Relaxed structures: Sr2HfRuO6

Biaxial strain was applied to Sr2HfRuO6 in the (100) plane. Positive strain is tensile. Indices refer to the conventional cell of the ordered crystal (P4/mmm). On the cubic axes of the simpler crystal in which Ru and Hf aren't told apart, (100) is of the type {110}. The atoms and the rest of the lattice relaxed, so that the only stress is the imposed one.

Sr2HfRuO6 (P4/mmm), -0.8% biaxial strain in the (100) plane, spin-polarized, relaxed in PBE (VASP):
{"group": "Pmmm", "cell": {"a": 4.024, "b": 5.676, "c": 5.757}, "sites": [["Hf", "1a", 0, 0, 0], ["O", "1b", 0.5, 0, 0], ["O", "1h", 0.5, 0.5, 0.5], ["O", "4u", 0, 0.2541, 0.2538], ["Ru", "1g", 0, 0.5, 0.5], ["Sr", "1d", 0.5, 0, 0.5], ["Sr", "1f", 0.5, 0.5, 0]]}

Sr2HfRuO6 (P4/mmm), -1.6% biaxial strain in the (100) plane, spin-polarized, relaxed in PBE (VASP):
{"group": "Pmmm", "cell": {"a": 3.992, "b": 5.631, "c": 5.793}, "sites": [["Hf", "1a", 0, 0, 0], ["O", "1b", 0.5, 0, 0], ["O", "1h", 0.5, 0.5, 0.5], ["O", "4u", 0, 0.2543, 0.2536], ["Ru", "1g", 0, 0.5, 0.5], ["Sr", "1d", 0.5, 0, 0.5], ["Sr", "1f", 0.5, 0.5, 0]]}

Sr2HfRuO6 (P4/mmm), -2.4% biaxial strain in the (100) plane, spin-polarized, relaxed in PBE (VASP):
{"group": "Pmmm", "cell": {"a": 3.959, "b": 5.585, "c": 5.841}, "sites": [["Hf", "1a", 0, 0, 0], ["O", "1b", 0.5, 0, 0], ["O", "1h", 0.5, 0.5, 0.5], ["O", "4u", 0, 0.2543, 0.253], ["Ru", "1g", 0, 0.5, 0.5], ["Sr", "1d", 0.5, 0, 0.5], ["Sr", "1f", 0.5, 0.5, 0]]}

Sr2HfRuO6 (P4/mmm), -2.4% biaxial strain in the (100) plane, other dimensions held, spin-polarized, relaxed in PBE (VASP):
{"group": "Pmmm", "cell": {"a": 3.959, "b": 5.585, "c": 5.722}, "sites": [["Hf", "1a", 0, 0, 0], ["O", "1b", 0.5, 0, 0], ["O", "1h", 0.5, 0.5, 0.5], ["O", "4u", 0, 0.2542, 0.2535], ["Ru", "1g", 0, 0.5, 0.5], ["Sr", "1d", 0.5, 0, 0.5], ["Sr", "1f", 0.5, 0.5, 0]]}
